Hf4RuAlC2 (P-6m2)

This crystal was built from Zr4RuAlC2 (P-6m2; itself made from Zr2AlC by substitution) by replacing Zr by Hf.

How was it computed?
r2SCAN: meta-GGA DFT, gave the structure
HSE06: hybrid DFT, relaxed for itself

Computing times, on virtual CPUs of a shared Intel Xeon server
Method | k-points | One run
r2SCAN | 12×12×3 | 2 min on 1 CPU
r2SCAN+SOC | 12×12×3 | 2.3 min on 2 CPUs
HSE06 | 10×10×3 | 90 s on 6 CPUs
HSE12s | 10×10×3 | 95 s on 6 CPUs
PBEsol+DMFT (w2dynamics) | 14×14×4 | not given
One run is the wall time to compute the 8-atom cell from scratch, at fixed geometry with those k-points, plus any analysis of its bands, orbitals and charges, which differs between methods. DMFT's k-points and times are for primitive cells, which can have fewer atoms, and one run covers its bands and all the iterations of its loop.

The formation energy's elemental references include diamond-cubic C. The resistivity is only the part that phonons cause in a perfect, ordered crystal, by the Boltzmann equation with harmonic phonons and no thermal expansion. In tests, half of 74 compounds measured 1.1 to 2 times r2SCAN's value, or 1.2 to 2.1 times PBEsol's, in part from their defects. A quarter measured more, carbides often several times as much, and a few about a third less than was computed. Spin-orbit coupling is left out, and can matter with Hf: in tests with Ta, W, Re, Ir and Pt, leaving it out put the resistivity 4 to 36% low. The mean over directions is the inverse of the mean conductivity, and is near a polycrystal's value. HSE06 tends to make a metal's bands too wide and its moments too large, so a GGA is often nearer to measurement.

What does the calculation predict?
Property | r2SCAN | HSE06
Formation energy (eV/atom) | −0.718 | −0.706
Volume per atom (Å³) | 15.83 | 15.85
Resistivity from phonons at 300 K (mean over directions), in μΩ cm | 67.3 | n/a

It has no band gap in r2SCAN, and the states at the Fermi level are mainly Hf d and Ru d. It has none in HSE06 or HSE12s either. Dynamical mean-field theory (PBEsol+DMFT in w2dynamics; U = 4.7 eV and J = 0.62 eV on Ru d) describes the paramagnet at 600 K. Such results depend on U and J. The paramagnet is a Fermi liquid. It has a mass enhancement of 1.1 and no large unscreened d moment.

What is known of its stability?
At 0 K, r2SCAN finds no imaginary vibration in a supercell of 400 atoms.

Where are the atoms?
{"space_group": "P-6m2 (No. 187)", "abc_angstrom": [3.229, 3.229, 14.024], "angles": [90, 90, 120], "sites": [["C", "2h", 0.3333, 0.6667, 0.2448], ["Al", "1f", 0.6667, 0.3333, 0.5], ["Hf", "2i", 0.6667, 0.3333, 0.1455], ["Hf", "2g", 0, 0, 0.332], ["Ru", "1a", 0, 0, 0]]}